Zr4NbN4 (I4/m)

The starting structure is a calculated one from the Alexandria database (agm006044988).

Our DFT code relaxed the cell in r2SCAN, with our DFT code's soft PAW datasets, plane waves to 500 eV, Gaussian smearing of 0.1 eV. That geometry also served for the hybrid HSE06 (our DFT code). A copy was also relaxed with PBEsol (our DFT code) and the machine-learned potential PET-MAD-S 1.6.

Computing times, on virtual CPUs of a shared AMD EPYC server
Method | k-points | One run
r2SCAN (our DFT code) | 8×8×8 | 54 s on 1 CPU
r2SCAN (VASP) | 8×8×8 | not given
PBEsol (our DFT code) | 8×8×8 | 42 s on 1 CPU
r2SCAN+D3(BJ)+SOC (our DFT code) | 8×8×8 | 74 s on 2 CPUs
HSE06 (our DFT code) | 8×8×8 | 57 s on 8 CPUs
HSEsol (our DFT code) | 8×8×8 | 64 s on 8 CPUs
PET-MAD-S 1.6 | n/a | under 1 s on 1 CPU
PBEsol+DMFT (w2dynamics) | 8×8×8 | not given
One run is the wall time to compute the 9-atom cell from scratch, at fixed geometry with those k-points, plus any analysis of its bands, orbitals and charges, which differs between methods. DMFT's k-points and times are for primitive cells, which can have fewer atoms, and one run covers its bands and all the iterations of its loop.

HSE06 tends to make a metal's bands too wide and its moments too large, so a GGA is often nearer to measurement. The density of states is a broadened average over interpolated bands, and can be 20% or more from the value at the Fermi level itself.

data_Zr4NbN4
_symmetry_space_group_name_H-M 'I4/m'
_symmetry_Int_Tables_number 87
_cell_length_a 7.113
_cell_length_b 7.113
_cell_length_c 4.627
_cell_angle_alpha 90
_cell_angle_beta 90
_cell_angle_gamma 90
loop_
_atom_site_label
_atom_site_fract_x
_atom_site_fract_y
_atom_site_fract_z
N1 0.2989 0.0988 0
Zr1 0.1973 0.3979 0
Nb1 0 0 0

At 0 K, PBEsol finds no imaginary vibration at the zone centre.

Property | r2SCAN | HSE06 | PBEsol | PET-MAD-S 1.6
Formation energy (eV/atom) | −1.687 | n/a | −1.689 | −1.737
Volume per atom (Å³) | 13.01 | n/a | 12.73 | 13.08
Bulk modulus (GPa) | n/a | n/a | 240 | 208
Density of states at E_F (states/eV per atom) | 0.32 | 0.25 | 0.34 | n/a
Shear modulus (GPa) | n/a | n/a | 140 | 120
Debye temperature from elasticity (K) | n/a | n/a | 613 | 571
Highest phonon at Γ (cm⁻¹) | n/a | n/a | 583 | 536

It has no band gap in r2SCAN, and the states at the Fermi level are mainly Zr d and Nb d. It has none in HSE06 or HSEsol either. Dynamical mean-field theory (PBEsol+DMFT in w2dynamics; U = 3.1 eV and J = 0.48 eV on Nb d; a static U of 6 eV on N p) describes the paramagnet at 600 K. Such results depend on U and J, and some true Mott insulators stay metals. The paramagnet is a Fermi liquid. It has a mass enhancement of 1.1 and no large unscreened d moment.